Relaxed structures: Sn3Bi2

In Sn3Bi2, every Sn atom was replaced by Mg, Zn or Hg. Each began in the structure of Sn3Bi2, and the atoms and the lattice relaxed within its symmetry.

Hg3Bi2 (Pn-3m), held on the lattice of Sn3Bi2, relaxed in PBEsol (VASP):
{"group": "Pn-3m", "origin": 2, "cell": {"a": 7.203}, "sites": [["Bi", "4b", 0, 0, 0], ["Hg", "6d", 0.25, 0.25, 0.75]]}
